Tetragonal Pb2Sn2STe3 from first principles

The starting structure is that of Pb4SSe3 (P4/mmm), with half of the Pb replaced by Sn and Se replaced by Te in one ordered arrangement.

How was it computed?
r2SCAN: meta-GGA DFT (VASP), gave the structure
HSE06: hybrid DFT (VASP), at the r2SCAN geometry
PBEsol: plane-wave DFT (VASP), relaxed for itself

Computing times, on virtual CPUs of a shared AMD EPYC server
Method | k-points | One run
r2SCAN (VASP) | 8×8×3 | 5.9 min on 1 CPU
PBEsol (VASP) | 8×8×3 | 2.6 min on 1 CPU
v2-sregTM (VASP) | 8×8×3 | 4.7 min on 1 CPU
LAK (VASP) | 8×8×3 | 3.9 min on 1 CPU
HSE06 (VASP) | 5×5×2 | 9.4 min on 16 CPUs
One run is the wall time to compute the 8-atom cell from scratch, at fixed geometry with those k-points, plus any analysis of its bands, orbitals and charges, which differs between methods.

A machine-learned potential finds that this structure, once disturbed, distorts and gains at least 31 meV per atom. Spin-orbit coupling is left out of the properties listed below, though the crystal holds Pb and Te. The formation energy's elemental references include the S8 molecule. Optical values are for the mean permittivity over polarisations, from direct transitions, broadened by 0.1 eV or more, and lack excitons, local fields and phonons. They have a k-mesh of their own (12×12×6), which can leave them a few per cent off. For HSE06 they come from the transitions of r2SCAN, all moved by the difference between the direct gaps, which can jump by a few tenths of an eV where that gap changes its k-point or its bands. The onset of absorption is not the band gap. In tests on known crystals, it was typically 23% too low in PBEsol and 8% too low in r2SCAN, but 9% too high with the hybrid HSE06.

What does the calculation predict?
Property | r2SCAN | HSE06 | PBEsol
Band gap (eV) | 0.10 | 0.24 | 0.00
Formation energy (eV/atom) | −0.367 | n/a | −0.315
Volume per atom (Å³) | 32.47 | n/a | 30.86
Onset of strong absorption (10 per μm), in eV | 1.14 | 1.23 | n/a
Reflectance at 589 nm (%) | 59.2 | 58.8 | 67.3

The r2SCAN gap is so narrow that the bands may be crossed or inverted. LAK in the program VASP disagrees on the volume per atom, giving 35.66 Å³.

What is known of its stability?
At 0 K, the machine-learned potential PET-OMat-S finds it unstable, with imaginary vibration at the zone centre (down to 109i cm⁻¹).

Where are the atoms?
The crystal is tetragonal (P4mm). Its primitive cell in extended XYZ format, in Å:
8
Lattice="4.5026 0 0 0 4.5026 0 0 0 12.8117" pbc="T T T"
S 0 0 6.227
Sn 0 0 3.584
Sn 2.251 2.251 6.388
Te 2.251 2.251 3.224
Te 0 0 12.698
Te 2.251 2.251 9.432
Pb 2.251 2.251 0.084
Pb 0 0 9.608